Be2ZnH6 (C222)

This crystal was modelled from BeF2 (P6222) by replacing 33.3% of the Be by Zn in an ordered pattern, then replacing F by H.

How was it computed?
VASP relaxed the cell in r2SCAN, with PBE PAW potentials (H, Be, Zn), a 520 eV cutoff, Gaussian smearing of 0.02 eV. That geometry also served for the hybrid HSE06@PBE (GPAW) and GLLB-SC (GPAW). A copy was also relaxed with PBEsol (Quantum ESPRESSO).

Computing times, on virtual CPUs of a shared server
Method | k-points | One run
r2SCAN (VASP) | 7×7×6 | not given
r2SCAN (GPAW) | 7×7×6 | 7 min on 4 CPUs
PBEsol (Quantum ESPRESSO) | 7×7×6 | not given
GLLB-SC (GPAW) | 7×7×6 | 1.9 min on 2 CPUs
HSE06@PBE (GPAW) | 4×4×3 | 1.7 min on 2 CPUs
One run is the wall time to compute the 9-atom cell from scratch, at fixed geometry with those k-points, plus any analysis of its bands, orbitals and charges, which differs between methods.

A machine-learned potential finds that this structure, once disturbed, distorts and gains at least 17 meV per atom. The HSE06@PBE k-mesh misses a band edge, which was reached by a step of 0.34 eV along the r2SCAN bands.

Where are the atoms?
data_Be2ZnH6
_symmetry_space_group_name_H-M 'C222'
_symmetry_Int_Tables_number 21
_cell_length_a 4.48
_cell_length_b 8.079
_cell_length_c 4.954
_cell_angle_alpha 90
_cell_angle_beta 90
_cell_angle_gamma 90
loop_
_atom_site_label
_atom_site_fract_x
_atom_site_fract_y
_atom_site_fract_z
Zn1 0 0.5 0
Be1 0.25 0.25 0.3397
H1 0.2619 0.102 0.1817
H2 0 0.2094 0.5

Be has 4 H at 1.41 to 1.43 Å; Zn has 4 H at 1.62 Å.

What does the calculation predict?
Property | Method and value
Band gap (eV) | r2SCAN gives 5.68, HSE06@PBE gives 6.56, PBEsol gives 4.91, GLLB-SC gives 8.41
Formation energy (eV/atom) | r2SCAN gives 0.000, PBEsol gives 0.032
Volume per atom (Å³) | r2SCAN gives 9.96, PBEsol gives 9.67
Harmonic-mean electron mass (m_e) | r2SCAN gives 0.553
Harmonic-mean hole mass (m_e) | r2SCAN gives 1.11

In r2SCAN the gap is indirect. The machine-learned potential SevenNet-l3i5 has no result, as it relaxes the crystal to another structure.